Relaxed structures: Mg2ZrO4

In Mg2ZrO4, a fraction x of the Zr atoms was replaced by Ti. Every composition used one cell of 14 atoms with 2 of these sites, and the atoms and the lattice relaxed.

Mg2ZrO4 (C2/m), relaxed in PBEsol (GPAW):
{"group": "C2/m", "cell": {"a": 10.995, "b": 3.318, "c": 5.138, "beta": 106.37}, "sites": [["Mg", "4i", 0.145, 0.5, 0.5189], ["O", "4i", 0.0505, 0.5, 0.7923], ["O", "4i", 0.1638, 0, 0.3194], ["Zr", "2a", 0, 0, 0]]}

Mg4ZrTiO8 (P-1), relaxed in PBEsol (GPAW):
{"group": "P-1", "cell": {"a": 5.729, "b": 5.997, "c": 6.004, "alpha": 65.09, "beta": 84.68, "gamma": 66.81}, "sites": [["Mg", "2i", 0.2857, 0.9182, 0.564], ["Mg", "2i", 0.2921, 0.4139, 0.0579], ["O", "2i", 0.0971, 0.8393, 0.3673], ["O", "2i", 0.1008, 0.3161, 0.886], ["O", "2i", 0.3194, 0.7665, 0.9321], ["O", "2i", 0.3322, 0.2602, 0.42], ["Ti", "1a", 0, 0, 0], ["Zr", "1g", 0, 0.5, 0.5]]}

Mg2TiO4 (P-1), relaxed in r2SCAN (VASP):
{"group": "P-1", "cell": {"a": 3.148, "b": 4.98, "c": 5.675, "alpha": 107.78, "beta": 106.07, "gamma": 90.04}, "sites": [["Mg", "2i", 0.3559, 0.4749, 0.7126], ["O", "2i", 0.1618, 0.3041, 0.3236], ["O", "2i", 0.4516, 0.202, 0.9025], ["Ti", "1a", 0, 0, 0]]}

Mg2TiO4 (started in P-1), relaxed in PBEsol (GPAW):
{"group": "C2/m", "cell": {"a": 10.977, "b": 3.141, "c": 4.983, "beta": 108.72}, "sites": [["Mg", "4i", 0.1435, 0.5, 0.5258], ["O", "4i", 0.0482, 0.5, 0.7985], ["O", "4i", 0.162, 0, 0.3013], ["Ti", "2a", 0, 0, 0]]}
